Relaxed structures: Hf2PtNiSi2

In Hf2PtNiSi2, a fraction x of the Pt atoms was replaced by Pd. Every composition used one cell of 12 atoms with 2 of these sites, and the atoms and the lattice relaxed.

Hf2PtNiSi2 (R3m), relaxed in HSE06 (our DFT code):
{"group": "R3m", "cell": {"a": 4.186, "c": 20.503}, "sites": [["Hf", "3a", 0, 0, 0.504], ["Hf", "3a", 0, 0, 0.9955], ["Ni", "3a", 0, 0, 0.874], ["Pt", "3a", 0, 0, 0.3759], ["Si", "3a", 0, 0, 0.2475], ["Si", "3a", 0, 0, 0.7533]]}

Hf2PtNiSi2 (R3m), relaxed in PBEsol (our DFT code):
{"group": "R3m", "cell": {"a": 4.168, "c": 20.426}, "sites": [["Hf", "3a", 0, 0, 0.504], ["Hf", "3a", 0, 0, 0.9953], ["Ni", "3a", 0, 0, 0.874], ["Pt", "3a", 0, 0, 0.3758], ["Si", "3a", 0, 0, 0.2471], ["Si", "3a", 0, 0, 0.7537]]}

Hf2PtNiSi2 (R3m), relaxed in LDA (VASP):
{"group": "R3m", "cell": {"a": 4.138, "c": 20.281}, "sites": [["Hf", "3a", 0, 0, 0.5042], ["Hf", "3a", 0, 0, 0.995], ["Ni", "3a", 0, 0, 0.874], ["Pt", "3a", 0, 0, 0.3757], ["Si", "3a", 0, 0, 0.247], ["Si", "3a", 0, 0, 0.754]]}

Hf2PtNiSi2 (started in R3m), relaxed in r2SCAN-L (VASP):
{"group": "Cm", "cell": {"a": 7.259, "b": 4.192, "c": 7.267, "beta": 109.45}, "sites": [["Hf", "2a", 0.0047, 0, 0.0139], ["Hf", "2a", 0.4962, 0, 0.4886], ["Ni", "2a", 0.1257, 0, 0.3778], ["Pt", "2a", 0.1244, 0.5, 0.8729], ["Si", "2a", 0.2459, 0, 0.7376], ["Si", "2a", 0.2531, 0.5, 0.2592]]}

Hf2PtNiSi2 (started in R3m), relaxed in LAK (VASP):
{"group": "Cm", "cell": {"a": 7.292, "b": 4.214, "c": 7.298, "beta": 109.45}, "sites": [["Hf", "2a", 0.0039, 0.5, 0.5108], ["Hf", "2a", 0.4953, 0.5, 0.9873], ["Ni", "2a", 0.3752, 0.5, 0.6226], ["Pt", "2a", 0.3753, 0, 0.1274], ["Si", "2a", 0.2473, 0, 0.7422], ["Si", "2a", 0.253, 0.5, 0.2598]]}

Hf2PtNiSi2 (R3m), relaxed in HISS (our DFT code):
{"group": "R3m", "cell": {"a": 4.175, "c": 20.443}, "sites": [["Hf", "3a", 0, 0, 0.0047], ["Hf", "3a", 0, 0, 0.496], ["Ni", "3a", 0, 0, 0.1261], ["Pt", "3a", 0, 0, 0.6241], ["Si", "3a", 0, 0, 0.2469], ["Si", "3a", 0, 0, 0.7524]]}

Hf4PdPtNi2Si4 (Pm), relaxed in PBEsol (our DFT code):
{"group": "Pm", "cell": {"a": 7.203, "b": 4.159, "c": 7.21, "beta": 109.45}, "sites": [["Hf", "1a", 0.0068, 0, 0.0123], ["Hf", "1a", 0.4962, 0, 0.4881], ["Hf", "1b", 0.5019, 0.5, 0.0135], ["Hf", "1b", 0.9967, 0.5, 0.4905], ["Ni", "1a", 0.1249, 0, 0.3766], ["Ni", "1b", 0.6264, 0.5, 0.3773], ["Pd", "1b", 0.1237, 0.5, 0.873], ["Pt", "1a", 0.6255, 0, 0.8741], ["Si", "1a", 0.2462, 0, 0.7386], ["Si", "1a", 0.7535, 0, 0.2581], ["Si", "1b", 0.2521, 0.5, 0.2589], ["Si", "1b", 0.7463, 0.5, 0.7391]]}

Hf4PdPtNi2Si4 (Pm), relaxed in r2SCAN (our DFT code):
{"group": "Pm", "cell": {"a": 7.237, "b": 4.179, "c": 7.244, "beta": 109.45}, "sites": [["Hf", "1a", 0.0067, 0, 0.0121], ["Hf", "1a", 0.4963, 0, 0.4884], ["Hf", "1b", 0.5018, 0.5, 0.0133], ["Hf", "1b", 0.9968, 0.5, 0.4908], ["Ni", "1a", 0.1248, 0, 0.3764], ["Ni", "1b", 0.6264, 0.5, 0.3772], ["Pd", "1b", 0.1237, 0.5, 0.8732], ["Pt", "1a", 0.6256, 0, 0.8743], ["Si", "1a", 0.2464, 0, 0.7383], ["Si", "1a", 0.7535, 0, 0.2579], ["Si", "1b", 0.2521, 0.5, 0.259], ["Si", "1b", 0.746, 0.5, 0.739]]}

Hf4PdPtNi2Si4 (Pm), relaxed in LDA (VASP):
{"group": "Pm", "cell": {"a": 7.149, "b": 4.128, "c": 7.157, "beta": 109.45}, "sites": [["Hf", "1a", 0.0072, 0, 0.0127], ["Hf", "1a", 0.496, 0, 0.4875], ["Hf", "1b", 0.5019, 0.5, 0.0142], ["Hf", "1b", 0.9965, 0.5, 0.4902], ["Ni", "1a", 0.1249, 0, 0.3765], ["Ni", "1b", 0.6264, 0.5, 0.3773], ["Pd", "1b", 0.1237, 0.5, 0.8731], ["Pt", "1a", 0.6254, 0, 0.8741], ["Si", "1a", 0.2458, 0, 0.7381], ["Si", "1a", 0.7538, 0, 0.2585], ["Si", "1b", 0.252, 0.5, 0.2592], ["Si", "1b", 0.7464, 0.5, 0.7385]]}

Hf4PdPtNi2Si4 (Pm), relaxed in r2SCAN-L (VASP):
{"group": "Pm", "cell": {"a": 7.245, "b": 4.184, "c": 7.256, "beta": 109.44}, "sites": [["Hf", "1a", 0.0066, 0, 0.0122], ["Hf", "1a", 0.4963, 0, 0.4888], ["Hf", "1b", 0.5021, 0.5, 0.0132], ["Hf", "1b", 0.9969, 0.5, 0.4909], ["Ni", "1a", 0.1247, 0, 0.3765], ["Ni", "1b", 0.6262, 0.5, 0.3772], ["Pd", "1b", 0.1238, 0.5, 0.8734], ["Pt", "1a", 0.6257, 0, 0.8744], ["Si", "1a", 0.2457, 0, 0.7375], ["Si", "1a", 0.7537, 0, 0.2588], ["Si", "1b", 0.2523, 0.5, 0.2593], ["Si", "1b", 0.7461, 0.5, 0.7378]]}

Hf4PdPtNi2Si4 (Pm), relaxed in LAK (VASP):
{"group": "Pm", "cell": {"a": 7.288, "b": 4.211, "c": 7.296, "beta": 109.44}, "sites": [["Hf", "1a", 0.0061, 0, 0.0117], ["Hf", "1a", 0.4963, 0, 0.4894], ["Hf", "1b", 0.5026, 0.5, 0.012], ["Hf", "1b", 0.9967, 0.5, 0.4911], ["Ni", "1a", 0.1242, 0, 0.3766], ["Ni", "1b", 0.6253, 0.5, 0.3766], ["Pd", "1b", 0.124, 0.5, 0.8734], ["Pt", "1a", 0.6261, 0, 0.8742], ["Si", "1a", 0.2475, 0, 0.7389], ["Si", "1a", 0.753, 0, 0.2574], ["Si", "1b", 0.2524, 0.5, 0.2591], ["Si", "1b", 0.7457, 0.5, 0.7396]]}

Hf4PdPtNi2Si4 (Pm), relaxed in HISS (our DFT code):
{"group": "Pm", "cell": {"a": 7.218, "b": 4.168, "c": 7.221, "beta": 109.46}, "sites": [["Hf", "1a", 0.0068, 0, 0.012], ["Hf", "1a", 0.4963, 0, 0.4881], ["Hf", "1b", 0.5016, 0.5, 0.0133], ["Hf", "1b", 0.9966, 0.5, 0.4906], ["Ni", "1a", 0.1248, 0, 0.3766], ["Ni", "1b", 0.6266, 0.5, 0.3775], ["Pd", "1b", 0.1234, 0.5, 0.8728], ["Pt", "1a", 0.6256, 0, 0.8741], ["Si", "1a", 0.2473, 0, 0.7395], ["Si", "1a", 0.7531, 0, 0.2566], ["Si", "1b", 0.2518, 0.5, 0.2584], ["Si", "1b", 0.746, 0.5, 0.7405]]}

Hf2PdNiSi2 (R3m), relaxed in HSE06 (our DFT code):
{"group": "R3m", "cell": {"a": 4.171, "c": 20.455}, "sites": [["Hf", "3a", 0, 0, 0.5031], ["Hf", "3a", 0, 0, 0.9963], ["Ni", "3a", 0, 0, 0.8747], ["Pd", "3a", 0, 0, 0.3752], ["Si", "3a", 0, 0, 0.2474], ["Si", "3a", 0, 0, 0.7534]]}

Hf2PdNiSi2 (R3m), relaxed in PBEsol (our DFT code):
{"group": "R3m", "cell": {"a": 4.151, "c": 20.365}, "sites": [["Hf", "3a", 0, 0, 0.5031], ["Hf", "3a", 0, 0, 0.9961], ["Ni", "3a", 0, 0, 0.8746], ["Pd", "3a", 0, 0, 0.3752], ["Si", "3a", 0, 0, 0.2472], ["Si", "3a", 0, 0, 0.7536]]}

Hf2PdNiSi2 (R3m), relaxed in r2SCAN (our DFT code):
{"group": "R3m", "cell": {"a": 4.171, "c": 20.464}, "sites": [["Hf", "3a", 0, 0, 0.503], ["Hf", "3a", 0, 0, 0.9962], ["Ni", "3a", 0, 0, 0.8747], ["Pd", "3a", 0, 0, 0.3751], ["Si", "3a", 0, 0, 0.2472], ["Si", "3a", 0, 0, 0.7538]]}

Hf2PdNiSi2 (R3m), relaxed in LDA (VASP):
{"group": "R3m", "cell": {"a": 4.118, "c": 20.206}, "sites": [["Hf", "3a", 0, 0, 0.5032], ["Hf", "3a", 0, 0, 0.996], ["Ni", "3a", 0, 0, 0.8746], ["Pd", "3a", 0, 0, 0.3752], ["Si", "3a", 0, 0, 0.2471], ["Si", "3a", 0, 0, 0.7537]]}

Hf2PdNiSi2 (started in R3m), relaxed in r2SCAN-L (VASP):
{"group": "Cm", "cell": {"a": 7.231, "b": 4.175, "c": 7.245, "beta": 109.43}, "sites": [["Hf", "2a", 0.003, 0.5, 0.5089], ["Hf", "2a", 0.4961, 0.5, 0.9885], ["Ni", "2a", 0.3748, 0.5, 0.6242], ["Pd", "2a", 0.375, 0, 0.1252], ["Si", "2a", 0.247, 0, 0.7411], ["Si", "2a", 0.254, 0.5, 0.2621]]}

Hf2PdNiSi2 (started in R3m), relaxed in LAK (VASP):
{"group": "Cm", "cell": {"a": 7.283, "b": 4.209, "c": 7.295, "beta": 109.41}, "sites": [["Hf", "2a", 0.0031, 0.5, 0.5087], ["Hf", "2a", 0.496, 0.5, 0.9889], ["Ni", "2a", 0.3753, 0.5, 0.6242], ["Pd", "2a", 0.3747, 0, 0.1251], ["Si", "2a", 0.2471, 0, 0.7413], ["Si", "2a", 0.2537, 0.5, 0.2616]]}

Hf2PdNiSi2 (R3m), relaxed in HISS (our DFT code):
{"group": "R3m", "cell": {"a": 4.16, "c": 20.405}, "sites": [["Hf", "3a", 0, 0, 0.5031], ["Hf", "3a", 0, 0, 0.9962], ["Ni", "3a", 0, 0, 0.8747], ["Pd", "3a", 0, 0, 0.3752], ["Si", "3a", 0, 0, 0.2474], ["Si", "3a", 0, 0, 0.7535]]}
